Computed properties of Zn4SSe2Te (Amm2)

The starting structure is that of Zn2SSe (P-4m2), with 1/2 of the S replaced by Te in one ordered arrangement.

We optimised the atoms and lattice with plane-wave LDA in VASP, keeping the symmetry. We then ran the hybrid HSE06@PBE (GPAW) and SCAN (GPAW) on the result. For comparison we relaxed it with the machine-learned potential PET-OMAD-S.

Computing times, on virtual CPUs of a shared server
Method | k-points | One run
LDA (VASP) | 6×4×4 | not given
SCAN (GPAW) | 6×4×4 | 6.6 min on 4 CPUs
HSE06@PBE (GPAW) | 3×2×2 | 59 s on 2 CPUs
PET-OMAD-S | n/a | under 1 s on 1 CPU
One run is the wall time to compute the 8-atom cell from scratch, at fixed geometry with those k-points, plus any analysis of its bands, orbitals and charges, which differs between methods.

Spin-orbit coupling is left out of the properties listed below, though the crystal holds Te. The formation energy's elemental references include the S8 molecule.

Property | Method and value
Band gap (eV) | LDA gives 0.56, HSE06@PBE gives 1.68, SCAN gives 1.14
Formation energy (eV/atom) | LDA gives −0.610, PET-OMAD-S gives −0.606
Volume per atom (Å³) | LDA gives 22.23, PET-OMAD-S gives 22.92
Bulk modulus (GPa) | LDA gives 69, PET-OMAD-S gives 60
Harmonic-mean electron mass (m_e) | LDA gives 0.103
Harmonic-mean hole mass (m_e) | LDA gives 0.21

In LDA the gap is direct; the valence edge is mainly Te p and Se p.

At 0 K, LDA finds no imaginary vibration at the zone centre.

The crystal is orthorhombic (Amm2). Its primitive cell in JSON:
{"lattice_angstrom": [[3.9785, 0.0, 0.0], [0.0, 3.9784, 5.6171], [0.0, -3.9784, 5.6171]], "species": ["S", "Zn", "Zn", "Zn", "Zn", "Se", "Se", "Te"], "fractional": [[0.5, 0.75, 0.75], [0.5, 0.1085, 0.6439], [0.0, 0.1137, 0.1137], [0.5, 0.6439, 0.1085], [0.0, 0.6332, 0.6332], [0.0, 0.2525, 0.7469], [0.0, 0.7469, 0.2525], [0.5, 0.2513, 0.2513]]}